Computed properties of AgAuAsPO4 (Pm)

This crystal was derived from AuPS2 (Pm) by replacing S by O, then making a 2 + 2 superlattice of Au and Ag (100) planes (on the ordered crystal's own axes), then replacing 50% of the P by As in an ordered pattern.

How was it computed?
Structure relaxed by r2SCAN+D3(BJ) in the program VASP. Also run on that structure: the hybrid HSE06+D3(BJ) (VASP). Relaxed separately: rev-vdW-DF2 (VASP).

Computing times, on virtual CPUs of a shared Intel Xeon server
Method | k-points | One run
r2SCAN+D3(BJ) (VASP) | 9×5×2 | not given
r2SCAN+D3(BJ) (GPAW) | 9×5×2 | 8.5 min on 8 CPUs
rev-vdW-DF2 (VASP) | 9×5×2 | not given
r2SCAN+rVV10 (VASP) | 9×5×2 | not given
OFR2 (VASP) | 9×5×2 | not given
HSE06+D3(BJ) (VASP) | 6×3×1 | not given
One run is the wall time to compute the 16-atom cell from scratch, at fixed geometry with those k-points, plus any analysis of its bands, orbitals and charges, which differs between methods. Semilocal runs correct the energies, forces and stresses of HSE06+D3(BJ) (VASP) for a coarse k-mesh, and a single run's time leaves them out.

The formation energy's elemental references include orthorhombic P. The HSE06+D3(BJ) k-mesh is coarse, which can put its gap about 0.1 eV off.

Where are the atoms?
The crystal is monoclinic (Pm). Its primitive cell in POSCAR format:
AgAuAsPO4
1.0
0 -2.8194 0
-5.3425 0 -0.5511
-0.0274 0 -16.1091
As P O Ag Au
2 2 8 2 2
Direct
0 0.7539 0.9647
0 0.0286 0.4737
0 0.849 0.2185
0 0.3013 0.7146
0 0.0844 0.7814
0 0.5128 0.0408
0 0.6203 0.281
0 0.8043 0.5551
0.5 0.6845 0.9006
0.5 0.8201 0.1623
0.5 0.9362 0.4126
0.5 0.2525 0.6573
0 0.7155 0.7421
0 0.4563 0.5061
0 0.1591 0.0033
0 0.2433 0.2515

What does the calculation predict?
Property | r2SCAN+D3(BJ) | HSE06+D3(BJ) | rev-vdW-DF2
Band gap (eV) | 0.35 | 0.86 | 0.00
Formation energy (eV/atom) | −0.965 | n/a | −0.921
Volume per atom (Å³) | 15.16 | n/a | 15.72
Harmonic-mean hole mass (m_e) | 0.28 | n/a | n/a

In r2SCAN+D3(BJ) the gap is indirect; the valence edge is mainly Au d. The machine-learned potential MACE-MPA-0+D3(BJ) has no result, as it relaxes the crystal to another structure.